Computed properties of Ag7AuAlGeSb (Cm)

This crystal was built from Au8Ga2Sb (C2/m) by replacing 87.5% of the Au by Ag in an ordered pattern, then replacing Ga by Al, then replacing 50% of the Al by Ge in an ordered pattern.

The geometry is from r2SCAN (our DFT code, 500 eV cutoff) under symmetry constraints. Values from PBEsol (our DFT code), the machine-learned potential PET-OMAD-S and SOGGA11 (VASP) follow a separate relaxation.

Computing times, on virtual CPUs of a shared AMD EPYC server
Method | k-points | One run
r2SCAN (our DFT code) | 8×5×8 | 3.6 min on 2 CPUs
PBEsol (our DFT code) | 8×5×8 | 3.4 min on 1 CPU
SOGGA11 (VASP) | 8×5×8 | not given
r2SCAN+rVV10 (VASP) | 8×5×8 | not given
HSE12s (our DFT code) | 8×5×8 | 1.7 min on 16 CPUs
HSE06 (our DFT code) | 8×5×8 | 1.7 min on 16 CPUs
PET-OMAD-S | n/a | under 1 s on 1 CPU
One run is the wall time to compute the 11-atom cell from scratch, at fixed geometry with those k-points, plus any analysis of its bands, orbitals and charges, which differs between methods.

SOGGA11 is a GGA of the Minnesota family, which keeps the gradient expansion to second order and was otherwise fitted to molecules. The density of states is a broadened average over interpolated bands, and can be 20% or more from the value at the Fermi level itself.

The crystal is monoclinic (Cm). Its primitive cell in fractional coordinates:
a, b, c = 4.115, 6.702, 7.731 Å; α, β, γ = 105.94°, 105.44°, 90°
Ge 0.2749 0.3632 0.5497
Al 0.7194 0.6341 0.4387
Sb 0.9999 0.004 0.9997
Au 0.1001 0.4711 0.2002
Ag 0.9051 0.5402 0.8102
Ag 0.1848 0.911 0.3696
Ag 0.8154 0.0747 0.6309
Ag 0.3548 0.7954 0.7096
Ag 0.6446 0.1984 0.2893
Ag 0.4531 0.2819 0.9062
Ag 0.5479 0.7259 0.0959

Property | r2SCAN | PBEsol | PET-OMAD-S | SOGGA11
Formation energy (eV/atom) | 0.048 | −0.010 | −0.010 | −0.025
Volume per atom (Å³) | 17.91 | 17.33 | 17.31 | 18.90
Bulk modulus (GPa) | 96 | 108 | 100 | n/a
Density of states within 0.4 eV of E_F (states/eV per atom) | 0.30 | 0.31 | n/a | 0.33
Shear modulus (GPa) | 21 | 23 | 21 | n/a
Debye temperature from elasticity (K) | 187 | 197 | 188 | n/a

It has no band gap in r2SCAN. It has none in HSE12s or HSE06 either.

At 0 K, PBEsol finds no imaginary vibration at the zone centre. In r2SCAN it is unstable against its elements.